PbGeBr6 (P312)

PbGeBr6 was built from PbGeI6 (P312; itself made from BiI3 by substitution) by replacing I by Br.

Method
The geometry is from PBE+D3(BJ) (VASP, 500 eV cutoff) under symmetry constraints. Single-point runs followed with LDA (GPAW).

Computing times, on virtual CPUs of a shared server
Method | k-points | One run
PBE+D3(BJ) (VASP) | 6×6×6 | not given
LDA (GPAW) | 6×6×6 | 3.1 min on 2 CPUs
One run is the wall time to compute the 8-atom cell from scratch, at fixed geometry with those k-points, plus any analysis of its bands, orbitals and charges, which differs between methods.

A machine-learned potential finds that this structure, once disturbed, distorts and gains at least 9 meV per atom. Spin-orbit coupling is left out of the properties listed below, though the crystal holds Pb. The formation energy's elemental references include the Br2 molecule. In PBE+D3(BJ), the valence edge lies off the points of symmetry and was only roughly located, which at times puts the hole mass 10% or more off.

Properties
Property | Method and value
Band gap (eV) | PBE+D3(BJ) gives 0.92, LDA gives 0.76
Formation energy (eV/atom) | PBE+D3(BJ) gives −0.814
Volume per atom (Å³) | PBE+D3(BJ) gives 34.75
Harmonic-mean electron mass (m_e) | PBE+D3(BJ) gives 0.886
Harmonic-mean hole mass (m_e) | PBE+D3(BJ) gives 2.30

In PBE+D3(BJ) the gap is indirect; the valence edge is mainly Br p; the conduction edge is mainly Br p and Ge s.

Structure
The crystal is trigonal (P312). Its primitive cell in extended XYZ format, in Å:
8
Lattice="7.0836 0 0 -3.5418 6.1346 0 0 0 6.3968" pbc="T T T"
Ge 3.542 2.045 0
Br 2.452 3.753 4.895
Br 2.607 0.247 4.895
Br 1.517 2.134 1.502
Br 5.566 2.134 4.895
Br 4.632 3.753 1.502
Br 4.476 0.247 1.502
Pb 0 0 0

Ge has 6 Br at 2.52 Å; Pb has 6 Br at 3.02 Å.